YSc2In2N5 (P1)

YSc2In2N5 was modelled from YSc2In2N5 (C2/m; itself made from ScN by substitution) by rearranging the Sc and Y atoms into a pattern of space group P1.

Method
The DFT code relaxed the cell in PBEsol, with the DFT code's soft PAW datasets, plane waves to 420 eV, Gaussian smearing of 0.02 eV. That geometry also served for the hybrid PBE0+D3(BJ)-ATM.

Computing times, on virtual CPUs of a shared Intel Xeon (Granite Rapids) server
Method | k-points | One run
PBEsol | 4×3×3 | 3.3 min on 1 CPU
PBE0+D3(BJ)-ATM | 2×2×2 | 6.8 min on 1 CPU
One run is the wall time to compute the 20-atom cell from scratch, at fixed geometry with those k-points, plus any analysis of its bands, orbitals and charges, which differs between methods.

Structure
The crystal is triclinic (P1). Its primitive cell in extended XYZ format, in Å:
20
Lattice="-5.3555 1.6423 -0.0022 0.0057 6.588 -0.005 -1.4635 -1.6429 -7.0033" pbc="T T T"
N -4.843 6.643 -2.765
N -4.822 3.231 -2.784
N -1.991 0.051 -4.242
N -1.936 3.238 -4.154
N -4.326 1.603 -5.62
N -4.361 4.995 -5.704
N -5.325 1.703 -0.014
N -5.327 4.871 -0.043
N -2.544 4.947 -1.348
N -2.521 1.638 -1.362
Sc -3.863 6.612 -0.712
Sc -3.918 3.275 -0.695
Sc -2.92 0.012 -6.329
Sc -3.414 1.636 -3.476
Y -2.889 3.285 -6.324
Y -3.418 4.952 -3.496
In -0.981 0.018 -2.092
In -0.992 3.276 -2.086
In -5.806 6.611 -4.931
In -5.83 3.267 -4.924

Properties
Band gap (eV): PBEsol gives 1.40, PBE0+D3(BJ)-ATM gives 3.29
Formation energy (eV/atom): PBEsol gives −1.083
Volume per atom (Å³): PBEsol gives 12.36
Bulk modulus (GPa): PBEsol gives 186

In PBEsol the gap is indirect; the valence edge is mainly N p; the conduction edge is mainly Sc d and Y d.

Stability
At 0 K, PBEsol finds no imaginary vibration at the zone centre. In PBEsol another ordering, of space group C2/m, lies 6 meV/atom lower.